Relaxed structures: ZrTiN2O

In ZrTiN2O, every N atom was replaced by P, As or Sb. Each began in the structure of ZrTiN2O, and the atoms and the lattice relaxed within its symmetry.

ZrTiN2O (C2/m), relaxed in r2SCAN (our DFT code):
{"group": "C2/m", "cell": {"a": 9.655, "b": 4.147, "c": 6.693, "beta": 114.64}, "sites": [["N", "4i", 0.024, 0.5, 0.2117], ["N", "4i", 0.1667, 0, 0.0561], ["O", "4i", 0.1491, 0, 0.6253], ["Ti", "4i", 0.1687, 0.5, 0.0661], ["Zr", "4i", 0.0377, 0, 0.29]]}

ZrTiN2O (C2/m), relaxed in r2SCAN+D3(BJ) (our DFT code):
{"group": "C2/m", "cell": {"a": 9.611, "b": 4.138, "c": 6.668, "beta": 114.61}, "sites": [["N", "4i", 0.0239, 0.5, 0.2124], ["N", "4i", 0.1669, 0, 0.0569], ["O", "4i", 0.1496, 0, 0.6256], ["Ti", "4i", 0.1689, 0.5, 0.0662], ["Zr", "4i", 0.0386, 0, 0.2903]]}

ZrTiN2O (C2/m), relaxed in LDA (CP2K):
{"group": "C2/m", "cell": {"a": 9.496, "b": 4.099, "c": 6.611, "beta": 114.65}, "sites": [["N", "4i", 0.0237, 0.5, 0.2123], ["N", "4i", 0.1665, 0, 0.0571], ["O", "4i", 0.1499, 0, 0.6266], ["Ti", "4i", 0.1695, 0.5, 0.0666], ["Zr", "4i", 0.0392, 0, 0.29]]}

ZrTiP2O (C2/m), relaxed in PBEsol (our DFT code):
{"group": "C2/m", "cell": {"a": 10.884, "b": 5.069, "c": 6.857, "beta": 118.87}, "sites": [["O", "4i", 0.1371, 0, 0.6319], ["P", "4i", 0.0286, 0.5, 0.2797], ["P", "4i", 0.1987, 0, 0.1264], ["Ti", "4i", 0.1818, 0.5, 0.1059], ["Zr", "4i", 0.0288, 0, 0.2897]]}

ZrTiP2O (C2/m), relaxed in r2SCAN+D3(BJ) (our DFT code):
{"group": "C2/m", "cell": {"a": 10.991, "b": 5.088, "c": 6.991, "beta": 119.43}, "sites": [["O", "4i", 0.135, 0, 0.6345], ["P", "4i", 0.0335, 0.5, 0.2743], ["P", "4i", 0.1928, 0, 0.1168], ["Ti", "4i", 0.1833, 0.5, 0.1054], ["Zr", "4i", 0.0332, 0, 0.2968]]}

ZrTiP2O (C2/m), relaxed in HSE06 (our DFT code):
{"group": "C2/m", "cell": {"a": 10.999, "b": 5.09, "c": 7.038, "beta": 119.44}, "sites": [["O", "4i", 0.1341, 0, 0.6347], ["P", "4i", 0.0334, 0.5, 0.2696], ["P", "4i", 0.1905, 0, 0.1123], ["Ti", "4i", 0.1849, 0.5, 0.1071], ["Zr", "4i", 0.0338, 0, 0.2985]]}

ZrTiAs2O (C2/m), relaxed in PBEsol (our DFT code):
{"group": "C2/m", "cell": {"a": 11.177, "b": 5.242, "c": 6.916, "beta": 119.82}, "sites": [["As", "4i", 0.0339, 0.5, 0.2962], ["As", "4i", 0.2056, 0, 0.143], ["O", "4i", 0.1358, 0, 0.6323], ["Ti", "4i", 0.1842, 0.5, 0.1084], ["Zr", "4i", 0.0245, 0, 0.2885]]}

ZrTiAs2O (C2/m), relaxed in r2SCAN+D3(BJ) (our DFT code):
{"group": "C2/m", "cell": {"a": 11.273, "b": 5.253, "c": 7.083, "beta": 120.27}, "sites": [["As", "4i", 0.0369, 0.5, 0.2862], ["As", "4i", 0.198, 0, 0.1288], ["O", "4i", 0.1331, 0, 0.6354], ["Ti", "4i", 0.1857, 0.5, 0.1083], ["Zr", "4i", 0.031, 0, 0.2985]]}

ZrTiAs2O (C2/m), relaxed in HSE06 (our DFT code):
{"group": "C2/m", "cell": {"a": 11.277, "b": 5.262, "c": 7.135, "beta": 120.26}, "sites": [["As", "4i", 0.0363, 0.5, 0.2818], ["As", "4i", 0.196, 0, 0.1245], ["O", "4i", 0.1322, 0, 0.6356], ["Ti", "4i", 0.1875, 0.5, 0.1104], ["Zr", "4i", 0.0321, 0, 0.3007]]}

ZrTiSb2O (C2/m), relaxed in PBEsol (our DFT code):
{"group": "C2/m", "cell": {"a": 11.222, "b": 5.651, "c": 8.196, "beta": 127.08}, "sites": [["O", "4i", 0.1237, 0, 0.6591], ["Sb", "4i", 0.0848, 0.5, 0.3269], ["Sb", "4i", 0.1708, 0, 0.1013], ["Ti", "4i", 0.1932, 0.5, 0.0793], ["Zr", "4i", 0.0728, 0, 0.3679]]}

ZrTiSb2O (C2/m), relaxed in r2SCAN+D3(BJ) (our DFT code):
{"group": "C2/m", "cell": {"a": 11.322, "b": 5.679, "c": 8.217, "beta": 126.77}, "sites": [["O", "4i", 0.1213, 0, 0.6581], ["Sb", "4i", 0.0827, 0.5, 0.3234], ["Sb", "4i", 0.1684, 0, 0.093], ["Ti", "4i", 0.1949, 0.5, 0.0878], ["Zr", "4i", 0.0763, 0, 0.3705]]}

ZrTiSb2O (C2/m), relaxed in HSE06 (our DFT code):
{"group": "C2/m", "cell": {"a": 11.512, "b": 5.662, "c": 8.241, "beta": 127.04}, "sites": [["O", "4i", 0.1189, 0, 0.6561], ["Sb", "4i", 0.0863, 0.5, 0.3168], ["Sb", "4i", 0.1688, 0, 0.0908], ["Ti", "4i", 0.2006, 0.5, 0.0929], ["Zr", "4i", 0.0746, 0, 0.3694]]}

ZrTiSb2O (C2/m), relaxed in LDA (CP2K):
{"group": "C2/m", "cell": {"a": 11.031, "b": 5.634, "c": 8.065, "beta": 126.51}, "sites": [["O", "4i", 0.1237, 0, 0.6592], ["Sb", "4i", 0.0794, 0.5, 0.3317], ["Sb", "4i", 0.1733, 0, 0.0993], ["Ti", "4i", 0.1897, 0.5, 0.0846], ["Zr", "4i", 0.0763, 0, 0.3684]]}
